Computed properties of Mg2AlIn3Se8 (R-3m)

Mg2AlIn3Se8 was modelled from MgSc2Se4 (Fd-3m) by replacing Sc by Al, then replacing 75% of the Al by In in an ordered pattern.

How was it computed?
Structure relaxed by r2SCAN in our DFT code. Relaxed separately: the hybrid HSE06 (VASP) and PBEsol (our DFT code).

Computing times, on virtual CPUs of a shared AMD EPYC server
Method | k-points | One run
r2SCAN (our DFT code) | 4×4×4 | 59 s on 1 CPU
PBEsol (our DFT code) | 4×4×4 | 37 s on 1 CPU
r2SCAN+D3(BJ) (our DFT code) | 4×4×4 | 48 s on 1 CPU
DD-RSH-CAM (our DFT code) | 2×2×2 | 73 s on 1 CPU
HSE06 (VASP) | 2×2×2 | not given
One run is the wall time to compute the 14-atom cell from scratch, at fixed geometry with those k-points, plus any analysis of its bands, orbitals and charges, which differs between methods. One run of DD-RSH-CAM (our DFT code) leaves out the run for its permittivity. Semilocal runs correct the energies, forces and stresses of HSE06 (VASP) for a coarse k-mesh, and a single run's time leaves them out.

The HSE06 k-mesh is coarse, which can put its gap about 0.05 eV off.

What does the calculation predict?
Property | Method and value
Band gap (eV) | r2SCAN gives 1.42, HSE06 gives 1.87, PBEsol gives 0.94
Formation energy (eV/atom) | r2SCAN gives −0.952, HSE06 gives −0.904, PBEsol gives −0.757
Volume per atom (Å³) | r2SCAN gives 25.06, HSE06 gives 24.93, PBEsol gives 24.77
Mean static permittivity | r2SCAN gives 12.6
Bulk modulus (GPa) | PBEsol gives 59
Harmonic-mean electron mass (m_e) | r2SCAN gives 0.348, HSE06 gives 0.338, PBEsol gives 0.105

In r2SCAN the gap is direct; the valence edge is mainly Se p; the conduction edge is mainly In s and Se p. AK13 in the program VASP disagrees on the harmonic-mean electron mass, giving 0.481 m_e.

What is known of its stability?
At 0 K, r2SCAN finds no imaginary vibration at the zone centre. Its r2SCAN energy of mixing from MgAl2Se4 and MgIn2Se4 in the Fd-3m structure is +11 meV/atom.

Where are the atoms?
{"space_group": "R-3m (No. 166, hexagonal axes)", "abc_angstrom": [7.934, 7.934, 19.304], "angles": [90, 90, 120], "sites": [["Mg", "6c", 0, 0, 0.3752], ["In", "9d", 0, 0.5, 0.5], ["Al", "3a", 0, 0, 0], ["Se", "18h", 0.1524, 0.3049, 0.0806], ["Se", "6c", 0, 0, 0.2427]]}